Crystal record: Mo5WPt2 (C2/m)

Mo5WPt2 was built from Mo3Ag (P2/m; itself made from Mo by substitution) by replacing Ag by Pt, then replacing 16.7% of the Mo by W in an ordered pattern.

Our DFT code relaxed the cell in r2SCAN, with our DFT code's soft PAW datasets, plane waves to 500 eV, Gaussian smearing of 0.1 eV. A copy was also relaxed with the hybrid HSEsol (our DFT code) and PBEsol (our DFT code).

Computing times, on virtual CPUs of a shared AMD EPYC server
Method | k-points | One run
r2SCAN (our DFT code) | 9×9×7 | 2.2 min on 1 CPU
PBEsol (our DFT code) | 9×9×7 | 76 s on 1 CPU
r2SCAN+SOC (our DFT code) | 9×9×7 | 1.7 min on 4 CPUs
HSEsol (our DFT code) | 7×7×6 | 56 s on 6 CPUs
RPA@r2SCAN (VASP) | n/a | not given
One run is the wall time to compute the 8-atom cell from scratch, at fixed geometry with those k-points, plus any analysis of its bands, orbitals and charges, which differs between methods. The RPA's time for a cell covers about twenty starts of its program, on the primitive cell and several k-meshes, which count as one run.

HSEsol tends to make a metal's bands too wide and its moments too large, so a GGA is often nearer to measurement. HSEsol is HSE06's screened hybrid on PBEsol in place of PBE. The density of states is a broadened average over interpolated bands, and can be 20% or more from the value at the Fermi level itself.

The crystal is monoclinic, C2/m (No. 12), with a = 5.369 Å, b = 8.387 Å, c = 5.587 Å, β = 97.9°. Its sites are W 2a (0, 0, 0); Mo 2b (0, 1/2, 0), 8j (0.209, 0.251, 0.246); Pt 2c (0, 0, 1/2), 2d (0, 1/2, 1/2).

Property | Method and value
Formation energy (eV/atom) | r2SCAN gives 0.010, PBEsol gives −0.012
Volume per atom (Å³) | r2SCAN gives 15.57, HSEsol gives 15.09, PBEsol gives 15.30
Bulk modulus (GPa) | PBEsol gives 284
Density of states within 0.4 eV of E_F (states/eV per atom) | r2SCAN gives 0.79, HSEsol gives 0.62, PBEsol gives 0.83
Shear modulus (GPa) | PBEsol gives 111
Debye temperature from elasticity (K) | PBEsol gives 374

It has no band gap in r2SCAN, and the states at the Fermi level are mainly Mo d. It has none in HSEsol either. The machine-learned potential MACE-MPA-0 disagrees on the shear modulus, giving 57 GPa. The force field EAM has no result, as it relaxes the crystal to another structure.

At 0 K, r2SCAN finds no imaginary vibration at the zone centre. Its r2SCAN energy of mixing from Mo3Pt and W3Pt in the P2/m structure is −3 meV/atom. The RPA's numerical error is about 5 meV per atom in a crystal with a clear gap and 15 in one without, or at times three times that, so it doesn't resolve smaller differences. Between two structures, the frozen 4f shell of W can add up to 5 meV per atom for each 1% by which their volumes differ. In RPA@r2SCAN (VASP), at the r2SCAN geometry, this crystal's formation energy from the elements is −0.011 eV/atom, and its energy of mixing from Mo3Pt and W3Pt in the P2/m structure is −6.5 meV/atom.